Crystal record: Zr3Nb2TiN6 (P3m1)

Zr3Nb2TiN6 was modelled from Zr3Nb2MoN6 (P3m1; itself made from NbN by substitution) by replacing Mo by Ti.

How was it computed?
r2SCAN: meta-GGA DFT, gave the structure
PBEsol: plane-wave DFT, relaxed for itself
MACE-MPA-0: machine-learned potential, relaxed for itself

Computing times, on virtual CPUs of a shared AMD EPYC server
Method | k-points | One run
r2SCAN | 12×12×2 | 54 s on 1 CPU
PBEsol | 12×12×2 | 27 s on 1 CPU
r2SCAN+SOC | 12×12×2 | 2.5 min on 1 CPU
MACE-MPA-0 | n/a | under 1 s on 1 CPU
One run is the wall time to compute the 12-atom cell from scratch, at fixed geometry with those k-points, plus any analysis of its bands, orbitals and charges, which differs between methods.

The density of states is a broadened average over interpolated bands, and can be 20% or more from the value at the Fermi level itself.

Where are the atoms?
The crystal is trigonal (P3m1). Its primitive cell in extended XYZ format, in Å:
12
Lattice="3.0732 0 0 -1.5366 2.6615 0 0 0 16.3639" pbc="T T T"
N 0 0 2.723
N 0 0 16.291
N 0 0 8.249
N 0 0 5.552
N 0 0 13.498
N 0 0 10.948
Zr 1.537 0.887 4.088
Zr 0 1.774 1.341
Zr 1.537 0.887 14.879
Nb 1.537 0.887 9.635
Nb 0 1.774 6.87
Ti 0 1.774 12.293

What is known of its stability?
At 0 K, r2SCAN finds no imaginary vibration in a supercell of 600 atoms.

What does the calculation predict?
Property | Method and value
Formation energy (eV/atom) | r2SCAN gives −1.642, PBEsol gives −1.643, MACE-MPA-0 gives −1.483
Volume per atom (Å³) | r2SCAN gives 11.15, PBEsol gives 10.91, MACE-MPA-0 gives 11.25
Bulk modulus (GPa) | PBEsol gives 289, MACE-MPA-0 gives 281
Density of states within 0.4 eV of E_F (states/eV per atom) | r2SCAN gives 0.31, PBEsol gives 0.33
Shear modulus (GPa) | PBEsol gives 162, MACE-MPA-0 gives 163
Debye temperature from elasticity (K) | PBEsol gives 694, MACE-MPA-0 gives 699

It has no band gap in r2SCAN, and the states at the Fermi level are mainly Zr d, Ti d and Nb d.